Relaxed structures: Ta3Ge4Si2

Films of Ta3Ge4Si2 with (001) faces were cut to different thicknesses. Each has the bulk's composition, and bare surfaces. Indices refer to the conventional cell of the ordered crystal (C2). On the hexagonal axes of the simpler crystal in which Si and Ge aren't told apart, (001) is of the type {0001}. The in-plane lattice was held at the bulk's, and all atoms relaxed.

The (001) surface of Ta3Ge4Si2 (C2), 6.7 Å film, relaxed in PBEsol (GPAW):
9
Lattice="4.881 0 0 -2.4405 4.2358 0 0 0 17.4976" pbc="T T F"
Ge 0.986 3.489 6.318
Si 1.188 0.702 6.463
Ta 3.532 2.01 6.627
Ta 2.436 0.157 8.749
Ge -0.005 1.423 8.749
Ge 2.436 2.961 8.749
Ta 1.339 2.01 10.87
Si 3.684 0.702 11.035
Ge -0.996 3.489 11.179

The (001) surface of Ta3Ge4Si2 (C2), 13.4 Å film, relaxed in PBEsol (GPAW):
18
Lattice="4.881 0 0 -2.4405 4.2358 0 0 0 24.179" pbc="T T F"
Ge 1 3.543 6.236
Si 1.241 0.683 6.447
Ta 3.577 2.059 6.599
Ge -0.008 1.387 8.706
Ge 2.376 2.907 8.681
Ta 2.439 0.055 8.772
Si 3.695 0.689 10.965
Ta 1.233 2.086 10.987
Ge -1.249 3.535 10.975
Si 1.166 0.689 13.214
Ta 3.628 2.086 13.192
Ge 1.229 3.535 13.204
Ta 2.423 0.055 15.407
Ge -0.012 1.387 15.473
Ge 2.485 2.907 15.498
Ta 1.284 2.059 17.58
Si 3.621 0.683 17.732
Ge -1.019 3.543 17.943

The (001) surface of Ta3Ge4Si2 (C2), 20.0 Å film, relaxed in PBEsol (GPAW):
27
Lattice="4.881 0 0 -2.4405 4.2358 0 0 0 30.8603" pbc="T T F"
Ge 0.99 3.552 6.224
Si 1.248 0.691 6.448
Ta 3.585 2.064 6.603
Ge -0.004 1.382 8.703
Ge 2.371 2.907 8.674
Ta 2.439 0.048 8.776
Si 3.696 0.702 10.955
Ta 1.225 2.09 10.989
Ge -1.258 3.533 10.964
Si 1.173 0.668 13.196
Ta 3.641 2.099 13.187
Ge 1.225 3.563 13.169
Ta 2.426 0.012 15.43
Ge -0.015 1.37 15.43
Ge 2.426 2.852 15.43
Si 3.679 0.668 17.665
Ta 1.21 2.099 17.673
Ge -1.254 3.563 17.691
Si 1.155 0.702 19.906
Ta 3.627 2.09 19.872
Ge 1.228 3.533 19.896
Ta 2.412 0.048 22.084
Ge -0.026 1.382 22.157
Ge 2.48 2.907 22.186
Ta 1.266 2.064 24.257
Si 3.604 0.691 24.412
Ge -1.02 3.552 24.636
